Relaxed structures: Rb2MoO4

A uniaxial stress strained Rb2MoO4 along [100]. Positive strain is tensile. The atoms and the rest of the lattice relaxed, so that the only stress is the imposed one.

Rb2MoO4 (C2/m), relaxed in PBEsol (Quantum ESPRESSO):
{"group": "C2/m", "cell": {"a": 12.743, "b": 6.205, "c": 7.804, "beta": 115.73}, "sites": [["Mo", "4i", 0.1746, 0, 0.2223], ["O", "4i", 0.091, 0, 0.3543], ["O", "4i", 0.1734, 0.5, 0.6273], ["O", "8j", 0.1419, 0.2333, 0.0775], ["Rb", "4i", 0.0128, 0.5, 0.2384], ["Rb", "4i", 0.1564, 0, 0.7468]]}

Rb2MoO4 (C2/m), +0.75% uniaxial strain along [100], relaxed in PBEsol (Quantum ESPRESSO):
{"group": "C2/m", "cell": {"a": 12.84, "b": 6.186, "c": 7.805, "beta": 115.92}, "sites": [["Mo", "4i", 0.1744, 0, 0.2224], ["O", "4i", 0.0913, 0, 0.354], ["O", "4i", 0.1743, 0.5, 0.6272], ["O", "8j", 0.1418, 0.2339, 0.0773], ["Rb", "4i", 0.013, 0.5, 0.2386], ["Rb", "4i", 0.1566, 0, 0.747]]}

Rb2MoO4 (C2/m), +1.5% uniaxial strain along [100], relaxed in PBEsol (Quantum ESPRESSO):
{"group": "C2/m", "cell": {"a": 12.935, "b": 6.167, "c": 7.803, "beta": 116.06}, "sites": [["Mo", "4i", 0.174, 0, 0.2222], ["O", "4i", 0.0912, 0, 0.3533], ["O", "4i", 0.1757, 0.5, 0.627], ["O", "8j", 0.1415, 0.2346, 0.0768], ["Rb", "4i", 0.0132, 0.5, 0.2389], ["Rb", "4i", 0.1571, 0, 0.7471]]}

Rb2MoO4 (C2/m), +2.25% uniaxial strain along [100], relaxed in PBEsol (Quantum ESPRESSO):
{"group": "C2/m", "cell": {"a": 13.031, "b": 6.151, "c": 7.806, "beta": 116.27}, "sites": [["Mo", "4i", 0.1739, 0, 0.2223], ["O", "4i", 0.0918, 0, 0.3531], ["O", "4i", 0.1764, 0.5, 0.627], ["O", "8j", 0.1414, 0.2351, 0.0766], ["Rb", "4i", 0.0136, 0.5, 0.239], ["Rb", "4i", 0.1573, 0, 0.7474]]}

Rb2MoO4 (C2/m), +2.25% uniaxial strain along [100], other dimensions held, relaxed in PBEsol (Quantum ESPRESSO):
{"group": "C2/m", "cell": {"a": 13.031, "b": 6.204, "c": 7.839, "beta": 116.24}, "sites": [["Mo", "4i", 0.1742, 0, 0.2228], ["O", "4i", 0.0925, 0, 0.3537], ["O", "4i", 0.1761, 0.5, 0.6271], ["O", "8j", 0.1416, 0.2334, 0.0779], ["Rb", "4i", 0.0138, 0.5, 0.2384], ["Rb", "4i", 0.1576, 0, 0.7482]]}
